Trigonal ZnCu2SnO5 from first principles

This crystal was derived from ZnGe2SnO5 (P3m1; itself made from Ge2Sb2Te5 by substitution) by replacing Ge by Cu.

Method
Structure relaxed by rev-vdW-DF2 in the program VASP.

Computing times, on virtual CPUs of a shared server
Method | k-points | One run
rev-vdW-DF2 (VASP) | 11×11×2 | 3 min on 4 CPUs
One run is the wall time to compute the 9-atom cell from scratch, at fixed geometry with those k-points, plus any analysis of its bands, orbitals and charges, which differs between methods.

An atom moved by 0.9 Å as the cell relaxed, so its bonds may not be those that it was built with. The cell's proportions changed by 23% as it relaxed. A machine-learned potential finds that this structure, once disturbed, distorts and gains at least 17 meV per atom. The density of states is a broadened average over interpolated bands, and can be 20% or more from the value at the Fermi level itself. rev-vdW-DF2 often misses the gap of magnetic compounds like this one. The spins were started parallel, and another order may lie lower.

Structure
The crystal is trigonal (P3m1). Its primitive cell in extended XYZ format, in Å:
9
Lattice="3.2421 0 0 -1.621 2.8077 0 0 0 12.4398" pbc="T T T"
O 0 0 11.771
O 1.621 0.936 9.36
O 0 1.872 1.825
O 0 1.872 7.354
O 1.621 0.936 4.555
Zn 0 0 4.737
Cu 0 1.872 12.058
Cu 1.621 0.936 2.133
Sn 0 0 8.408

Properties
Method | Formation energy (eV/atom) | Spin moment per atom (μB) | Volume per atom (Å³) | Density of states at E_F (states/eV per atom)
rev-vdW-DF2 | −1.053 | 0.07 | 12.58 | 0.55

It has no band gap in rev-vdW-DF2, and the states at the Fermi level are mainly Cu d and O p.